Relaxed structures: Cu2S

In Cu2S, every S atom was replaced by O or Se. Each began in the structure of Cu2S, and the atoms and the lattice relaxed within its symmetry.

Cu2S (R-3m), relaxed in PBEsol (VASP):
{"group": "R-3m", "cell": {"a": 6.973, "c": 8.35}, "sites": [["Cu", "3b", 0, 0, 0.5], ["Cu", "9e", 0, 0.5, 0], ["S", "6c", 0, 0, 0.2353]]}

Cu2O (R-3m), relaxed in PBEsol (VASP):
{"group": "R-3m", "cell": {"a": 6.317, "c": 10.537}, "sites": [["Cu", "3b", 0, 0, 0.5], ["Cu", "9e", 0, 0.5, 0], ["O", "6c", 0, 0, 0.3214]]}

Cu2Se (R-3m), unstable to distortion according to a learned potential, relaxed in PBEsol (VASP):
{"group": "R-3m", "cell": {"a": 7.156, "c": 8.097}, "sites": [["Cu", "3b", 0, 0, 0.5], ["Cu", "9e", 0, 0.5, 0], ["Se", "6c", 0, 0, 0.2089]]}

Cu2Se (R-3m), held on the lattice of Cu2S, relaxed in PBEsol (VASP):
{"group": "R-3m", "cell": {"a": 6.973, "c": 8.35}, "sites": [["Cu", "3b", 0, 0, 0.5], ["Cu", "9e", 0, 0.5, 0], ["Se", "6c", 0, 0, 0.2072]]}
